KAgReBr3Cl3 (P1)

KAgReBr3Cl3 was modelled from KAgOsCl6 (P312) by replacing Os by Re, then replacing 50% of the Cl by Br in an ordered pattern.

We optimised the atoms and lattice with plane-wave r2SCAN in VASP. For comparison we relaxed it with the hybrid HSE06 (VASP) and PBEsol (GPAW).

Computing times, on virtual CPUs of a shared Intel Xeon server
Method | k-points | One run
r2SCAN (VASP) | 4×4×4 | not given
r2SCAN (GPAW) | 4×4×4 | 6.4 min on 8 CPUs
PBEsol (GPAW) | 4×4×4 | 3.1 min on 6 CPUs
TM (VASP) | 4×4×4 | not given
HSE06 (VASP) | 2×2×2 | not given
r2SCANh (VASP) | 3×3×2 | not given
One run is the wall time to compute the 9-atom cell from scratch, at fixed geometry with those k-points, plus any analysis of its bands, orbitals and charges, which differs between methods. Semilocal runs correct the energies, forces and stresses of HSE06 (VASP) for a coarse k-mesh, and a single run's time leaves them out.

Spin-orbit coupling is left out of the properties listed below, though the crystal holds Re. The formation energy's elemental references include the Br2 molecule. The HSE06 k-mesh is coarse, which can put its gap about 0.1 eV off. The spins were started parallel, and another order may lie lower.

data_KAgReBr3Cl3
_symmetry_space_group_name_H-M 'P1'
_symmetry_Int_Tables_number 1
_cell_length_a 6.689
_cell_length_b 6.823
_cell_length_c 6.891
_cell_angle_alpha 118.71
_cell_angle_beta 90.13
_cell_angle_gamma 90.09
loop_
_atom_site_label
_atom_site_fract_x
_atom_site_fract_y
_atom_site_fract_z
Br1 0.2954 0.3596 0.3081
Br2 0.2827 0.9532 0.6254
Cl1 0.3195 0.6935 0.0532
Cl2 0.7155 0.9794 0.3864
Cl3 0.7093 0.6285 0.5934
Br3 0.7432 0.4129 0.0266
K1 0.9583 0.9585 0.9989
Ag1 0.4635 0.3415 0.6758
Re1 0.5126 0.673 0.3322

Property | Method and value
Band gap (eV) | r2SCAN gives 1.43, HSE06 gives 2.45, PBEsol gives 0.60
Formation energy (eV/atom) | r2SCAN gives −1.016, HSE06 gives −0.941, PBEsol gives −0.829
Spin moment per atom (μB) | r2SCAN gives 0.33, HSE06 gives 0.33, PBEsol gives 0.33
Volume per atom (Å³) | r2SCAN gives 30.65, HSE06 gives 32.28, PBEsol gives 29.65

In r2SCAN the valence edge is mainly Br p, Re d and Ag d; the conduction edge is mainly Re d.

At 0 K, the machine-learned potential MACE-MPA-0 finds no imaginary vibration in a supercell of 72 atoms.